Relaxed structures: NbSe2

A uniaxial stress strained NbSe2 along [1-100]. Positive strain is tensile. The atoms and the rest of the lattice relaxed, so that the only stress is the imposed one.

NbSe2 (P63/mmc), -3% uniaxial strain along [1-100], relaxed in r2SCAN+D3(BJ) (VASP):
{"group": "Cmcm", "cell": {"a": 3.5, "b": 5.829, "c": 25.065}, "sites": [["Nb", "4a", 0, 0, 0], ["Nb", "4c", 0, 0.0167, 0.75], ["Se", "8f", 0, 0.3198, 0.1835], ["Se", "8f", 0, 0.3377, 0.5665]]}

NbSe2 (P63/mmc), -3% uniaxial strain along [1-100], relaxed in rev-vdW-DF2 (VASP):
{"group": "Cmcm", "cell": {"a": 3.485, "b": 5.804, "c": 25.004}, "sites": [["Nb", "4a", 0, 0, 0], ["Nb", "4c", 0, 0.0162, 0.75], ["Se", "8f", 0, 0.3202, 0.1824], ["Se", "8f", 0, 0.3377, 0.5679]]}

NbSe2 (P63/mmc), -1.5% uniaxial strain along [1-100], relaxed in r2SCAN+D3(BJ) (VASP):
{"group": "Cmcm", "cell": {"a": 3.483, "b": 5.919, "c": 25.003}, "sites": [["Nb", "4a", 0, 0, 0], ["Nb", "4c", 0, 0.0076, 0.75], ["Se", "8f", 0, 0.3273, 0.1836], ["Se", "8f", 0, 0.3355, 0.5664]]}

NbSe2 (P63/mmc), -1.5% uniaxial strain along [1-100], relaxed in rev-vdW-DF2 (VASP):
{"group": "Cmcm", "cell": {"a": 3.468, "b": 5.893, "c": 24.926}, "sites": [["Nb", "4a", 0, 0, 0], ["Nb", "4c", 0, 0.0063, 0.75], ["Se", "8f", 0, 0.3285, 0.1825], ["Se", "8f", 0, 0.3354, 0.5678]]}

NbSe2 (P63/mmc), +1.5% uniaxial strain along [1-100], relaxed in r2SCAN+D3(BJ) (VASP):
{"group": "Cmcm", "cell": {"a": 3.456, "b": 6.099, "c": 24.87}, "sites": [["Nb", "4a", 0, 0, 0], ["Nb", "4c", 0, 0.0073, 0.25], ["Se", "8f", 0, 0.3313, 0.566], ["Se", "8f", 0, 0.3393, 0.1838]]}

NbSe2 (P63/mmc), +1.5% uniaxial strain along [1-100], relaxed in rev-vdW-DF2 (VASP):
{"group": "Cmcm", "cell": {"a": 3.443, "b": 6.073, "c": 24.778}, "sites": [["Nb", "4a", 0, 0, 0], ["Nb", "4c", 0, 0.0063, 0.25], ["Se", "8f", 0, 0.3314, 0.5675], ["Se", "8f", 0, 0.3382, 0.1826]]}

NbSe2 (P63/mmc), +3% uniaxial strain along [1-100], relaxed in r2SCAN+D3(BJ) (VASP):
{"group": "Cmcm", "cell": {"a": 3.443, "b": 6.189, "c": 24.809}, "sites": [["Nb", "4a", 0, 0, 0], ["Nb", "4c", 0, 0.0144, 0.25], ["Se", "8f", 0, 0.3295, 0.5659], ["Se", "8f", 0, 0.345, 0.1839]]}

NbSe2 (P63/mmc), +3% uniaxial strain along [1-100], relaxed in rev-vdW-DF2 (VASP):
{"group": "Cmcm", "cell": {"a": 3.432, "b": 6.163, "c": 24.672}, "sites": [["Nb", "4a", 0, 0, 0], ["Nb", "4c", 0, 0.0138, 0.25], ["Se", "8f", 0, 0.3296, 0.5674], ["Se", "8f", 0, 0.3446, 0.1826]]}

NbSe2 (P63/mmc), +3% uniaxial strain along [1-100], other dimensions held, relaxed in r2SCAN+D3(BJ) (VASP):
{"group": "Cmcm", "cell": {"a": 3.469, "b": 6.189, "c": 24.936}, "sites": [["Nb", "4a", 0, 0, 0], ["Nb", "4c", 0, 0.0104, 0.25], ["Se", "8f", 0, 0.3303, 0.5654], ["Se", "8f", 0, 0.3416, 0.1843]]}

NbSe2 (P63/mmc), +3% uniaxial strain along [1-100], other dimensions held, relaxed in rev-vdW-DF2 (VASP):
{"group": "Cmcm", "cell": {"a": 3.454, "b": 6.163, "c": 24.859}, "sites": [["Nb", "4a", 0, 0, 0], ["Nb", "4c", 0, 0.0096, 0.25], ["Se", "8f", 0, 0.3302, 0.5668], ["Se", "8f", 0, 0.3408, 0.1832]]}
